Relaxed structures: Pt3Cu2In

Films of Pt3Cu2In with (010) faces were cut to different thicknesses. Each has the bulk's composition, and bare surfaces. Indices refer to the conventional cell of the ordered crystal (Cmmm). On the tetragonal axes of the simpler crystal in which Cu and In aren't told apart, (010) is of the type {110}. The in-plane lattice was held at the bulk's, and all atoms relaxed.

Pt3Cu2In (Cmmm), relaxed in PBEsol:
{"group": "Cmmm", "cell": {"a": 4.033, "b": 12.074, "c": 7.141}, "sites": [["Cu", "2b", 0, 0.5, 0], ["Cu", "2c", 0, 0.5, 0.5], ["Cu", "4i", 0, 0.1701, 0], ["In", "4j", 0, 0.1557, 0.5], ["Pt", "4k", 0, 0, 0.2255], ["Pt", "8n", 0, 0.3348, 0.2363]]}

The (010) surface of Pt3Cu2In (Cmmm), 6.0 Å film, relaxed in r2SCAN:
12
Lattice="7.158 0 0 0 4.0599 0 0 0 17.1081" pbc="T T F"
In 3.579 2.03 6.307
Pt 1.729 0 6.701
Pt 5.429 0 6.701
Cu 0 2.03 6.658
Cu 0 0 8.554
Cu 3.579 0 8.554
Pt 1.804 2.03 8.554
Pt 5.355 2.03 8.554
Pt 1.729 0 10.407
Pt 5.429 0 10.407
Cu 0 2.03 10.45
In 3.579 2.03 10.801

The (010) surface of Pt3Cu2In (Cmmm), 6.0 Å film, relaxed in PBEsol:
12
Lattice="7.1411 0 0 0 4.0332 0 0 0 17.1081" pbc="T T F"
In 3.571 2.017 6.318
Pt 1.719 0 6.711
Pt 5.422 0 6.711
Cu 0 2.017 6.674
Cu 0 0 8.554
Cu 3.571 0 8.554
Pt 1.806 2.017 8.554
Pt 5.335 2.017 8.554
Pt 1.719 0 10.397
Pt 5.422 0 10.397
Cu 0 2.017 10.434
In 3.571 2.017 10.79

The (010) surface of Pt3Cu2In (Cmmm), 12.1 Å film, relaxed in r2SCAN:
24
Lattice="7.158 0 0 0 4.0599 0 0 0 23.1405" pbc="T T F"
In 3.579 2.03 6.348
Cu 0 2.03 6.559
Pt 1.711 0 6.668
Pt 5.448 0 6.668
Cu 3.579 0 8.514
Pt 1.682 2.03 8.534
Pt 5.476 2.03 8.534
Cu 0 0 8.571
In 3.579 2.03 10.425
Pt 1.698 0 10.553
Pt 5.46 0 10.553
Cu 0 2.03 10.573
Cu 0 0 12.568
Pt 1.698 2.03 12.587
Pt 5.46 2.03 12.587
In 3.579 0 12.715
Pt 1.682 0 14.607
Pt 5.476 0 14.607
Cu 0 2.03 14.57
Cu 3.579 2.03 14.627
Pt 1.711 2.03 16.472
Pt 5.448 2.03 16.472
Cu 0 0 16.582
In 3.579 0 16.793

The (010) surface of Pt3Cu2In (Cmmm), 12.1 Å film, relaxed in PBEsol:
24
Lattice="7.1411 0 0 0 4.0332 0 0 0 23.1405" pbc="T T F"
In 3.571 2.017 6.388
Cu 0 2.017 6.585
Pt 1.696 0 6.703
Pt 5.445 0 6.703
Cu 3.571 0 8.535
Cu 0 0 8.597
Pt 1.676 2.017 8.554
Pt 5.465 2.017 8.554
In 3.571 2.017 10.436
Pt 1.689 0 10.56
Pt 5.452 0 10.56
Cu 0 2.017 10.579
Cu 0 0 12.562
Pt 1.689 2.017 12.581
Pt 5.452 2.017 12.581
In 3.571 0 12.705
Cu 0 2.017 14.544
Pt 1.676 0 14.586
Pt 5.465 0 14.586
Cu 3.571 2.017 14.606
Pt 1.696 2.017 16.437
Pt 5.445 2.017 16.437
Cu 0 0 16.556
In 3.571 0 16.753

The (010) surface of Pt3Cu2In (Cmmm), 18.1 Å film, relaxed in r2SCAN:
36
Lattice="7.158 0 0 0 4.0599 0 0 0 29.173" pbc="T T F"
In 3.579 2.03 6.329
Cu 0 2.03 6.546
Pt 1.708 0 6.65
Pt 5.45 0 6.65
Cu 3.579 0 8.493
Pt 1.689 2.03 8.514
Pt 5.469 2.03 8.514
Cu 0 0 8.554
In 3.579 2.03 10.421
Pt 1.706 0 10.526
Pt 5.452 0 10.526
Cu 0 2.03 10.548
Cu 0 0 12.513
Pt 1.687 2.03 12.572
Pt 5.471 2.03 12.572
In 3.579 0 12.713
Pt 1.61 0 14.586
Pt 5.548 0 14.586
Cu 0 2.03 14.586
Cu 3.579 2.03 14.586
In 3.579 0 16.46
Pt 1.687 2.03 16.601
Pt 5.471 2.03 16.601
Cu 0 0 16.66
Pt 1.706 0 18.647
Pt 5.452 0 18.647
Cu 0 2.03 18.625
In 3.579 2.03 18.752
Cu 0 0 20.619
Cu 3.579 0 20.68
Pt 1.689 2.03 20.659
Pt 5.469 2.03 20.659
Pt 1.708 0 22.522
Pt 5.45 0 22.522
Cu 0 2.03 22.627
In 3.579 2.03 22.844

The (010) surface of Pt3Cu2In (Cmmm), 18.1 Å film, relaxed in PBEsol:
36
Lattice="7.1411 0 0 0 4.0332 0 0 0 29.173" pbc="T T F"
In 3.571 2.017 6.384
Cu 0 2.017 6.594
Pt 1.695 0 6.705
Pt 5.446 0 6.705
Cu 3.571 0 8.533
Cu 0 0 8.6
Pt 1.684 2.017 8.553
Pt 5.457 2.017 8.553
In 3.571 2.017 10.452
Pt 1.7 0 10.551
Pt 5.442 0 10.551
Cu 0 2.017 10.573
Cu 0 0 12.526
Pt 1.679 2.017 12.587
Pt 5.462 2.017 12.587
In 3.571 0 12.724
Pt 1.603 0 14.586
Pt 5.539 0 14.586
Cu 0 2.017 14.586
Cu 3.571 2.017 14.586
In 3.571 0 16.449
Cu 0 0 16.647
Pt 1.679 2.017 16.586
Pt 5.462 2.017 16.586
Pt 1.7 0 18.622
Pt 5.442 0 18.622
Cu 0 2.017 18.6
In 3.571 2.017 18.721
Cu 0 0 20.573
Cu 3.571 0 20.64
Pt 1.684 2.017 20.62
Pt 5.457 2.017 20.62
Pt 1.695 0 22.468
Pt 5.446 0 22.468
Cu 0 2.017 22.579
In 3.571 2.017 22.789
